Relaxed structures: SnS2

Sheets with different numbers of (0001) layers were taken from layered SnS2, stacked as in the bulk. Each sheet stands free in vacuum, and its atoms and in-plane lattice relaxed.

A sheet of SnS2 (P-3m1), 1 layer, relaxed in PBE+D3(BJ) (ABINIT):
3
Lattice="3.6666 0 0 -1.8333 3.1754 0 0 0 15.9563" pbc="T T F"
S 0 2.117 6.496
Sn 0 0 7.978
S 1.833 1.058 9.461

A sheet of SnS2 (P-3m1), 2 layers, relaxed in PBE+D3(BJ) (ABINIT):
6
Lattice="3.6671 0 0 -1.8336 3.1758 0 0 0 21.7549" pbc="T T F"
S 0 2.117 6.457
Sn 0 0 7.941
S 1.834 1.059 9.421
S 0 2.117 12.334
Sn 0 0 13.814
S 1.834 1.059 15.298

A sheet of SnS2 (P-3m1), 4 layers, relaxed in PBE+D3(BJ) (ABINIT):
12
Lattice="3.6688 0 0 -1.8344 3.1772 0 0 0 33.3522" pbc="T T F"
S 0 2.118 6.443
Sn 0 0 7.927
S 1.834 1.059 9.406
S 0 2.118 12.304
Sn 0 0 13.782
S 1.834 1.059 15.262
S 0 2.118 18.09
Sn 0 0 19.57
S 1.834 1.059 21.048
S 0 2.118 23.946
Sn 0 0 25.425
S 1.834 1.059 26.909
